Relaxed structures: In4PAs2Sb

One point defect at a time was put into In4PAs2Sb: P vacancy; Sb-on-As antisite; As-on-Sb antisite. The perfect cell has 32 atoms. Its lattice was held, and the atoms relaxed.

A neutral P vacancy in In4PAs2Sb (P-42m), 32-atom cell, relaxed in r2SCAN:
{"group": "I-42m", "cell": {"a": 12.349, "c": 12.329}, "sites": [["As", "16j", 0.0007, 0.2512, 0.2598], ["In", "8i", 0.0906, 0.0906, 0.856], ["In", "8i", 0.1281, 0.1281, 0.3831], ["In", "16j", 0.1161, 0.3744, 0.125], ["P", "2b", 0, 0, 0.5], ["P", "4c", 0, 0.5, 0], ["Sb", "8i", 0.228, 0.228, 0.9921]]}

A neutral P vacancy in In4PAs2Sb (P-42m), 32-atom cell, relaxed in PBEsol:
{"group": "I-42m", "cell": {"a": 12.299, "c": 12.265}, "sites": [["As", "16j", 0.0001, 0.2508, 0.259], ["In", "8i", 0.0892, 0.0892, 0.8582], ["In", "8i", 0.1278, 0.1278, 0.3825], ["In", "16j", 0.1163, 0.3744, 0.1249], ["P", "2b", 0, 0, 0.5], ["P", "4c", 0, 0.5, 0], ["Sb", "8i", 0.2278, 0.2278, 0.9912]]}

A neutral Sb-on-As antisite in In4PAs2Sb (P-42m), 32-atom cell, relaxed in r2SCAN:
{"group": "I222", "cell": {"a": 12.329, "b": 12.349, "c": 12.349}, "sites": [["As", "2a", 0, 0, 0], ["As", "2b", 0, 0.5, 0.5], ["As", "2c", 0, 0, 0.5], ["As", "8k", 0.0001, 0.2482, 0.7475], ["In", "8k", 0.1215, 0.1194, 0.8702], ["In", "8k", 0.1227, 0.3818, 0.6304], ["In", "8k", 0.1233, 0.1175, 0.3698], ["In", "8k", 0.129, 0.3756, 0.1384], ["P", "8k", 0.2478, 0.0001, 0.7527], ["Sb", "2d", 0, 0.5, 0], ["Sb", "8k", 0.2488, 0.2509, 0.4998]]}

A neutral Sb-on-As antisite in In4PAs2Sb (P-42m), 32-atom cell, relaxed in PBEsol:
{"group": "I222", "cell": {"a": 12.265, "b": 12.299, "c": 12.299}, "sites": [["As", "2a", 0, 0, 0], ["As", "2b", 0, 0.5, 0.5], ["As", "2c", 0, 0, 0.5], ["As", "8k", 0.0002, 0.2482, 0.7474], ["In", "8k", 0.1216, 0.1193, 0.87], ["In", "8k", 0.1228, 0.3819, 0.6305], ["In", "8k", 0.1234, 0.1173, 0.3696], ["In", "8k", 0.1291, 0.3757, 0.1387], ["P", "8k", 0.2478, 0, 0.7527], ["Sb", "2d", 0, 0.5, 0], ["Sb", "8k", 0.2489, 0.2508, 0.4997]]}

A neutral As-on-Sb antisite in In4PAs2Sb (P-42m), 32-atom cell, relaxed in r2SCAN:
{"group": "I-42m", "cell": {"a": 12.349, "c": 12.329}, "sites": [["As", "2a", 0, 0, 0], ["As", "16j", 0.0001, 0.2481, 0.2484], ["In", "8i", 0.1249, 0.1249, 0.8787], ["In", "8i", 0.1323, 0.1323, 0.3735], ["In", "16j", 0.1311, 0.3681, 0.628], ["P", "8i", 0.2479, 0.2479, 0.0002], ["Sb", "2b", 0, 0, 0.5], ["Sb", "4c", 0, 0.5, 0]]}

A neutral As-on-Sb antisite in In4PAs2Sb (P-42m), 32-atom cell, relaxed in PBEsol:
{"group": "I-42m", "cell": {"a": 12.299, "c": 12.265}, "sites": [["As", "2a", 0, 0, 0], ["As", "16j", 0.0001, 0.2481, 0.2485], ["In", "8i", 0.125, 0.125, 0.8787], ["In", "8i", 0.1325, 0.1325, 0.3737], ["In", "16j", 0.1312, 0.368, 0.6279], ["P", "8i", 0.2478, 0.2478, 0.0002], ["Sb", "2b", 0, 0, 0.5], ["Sb", "4c", 0, 0.5, 0]]}
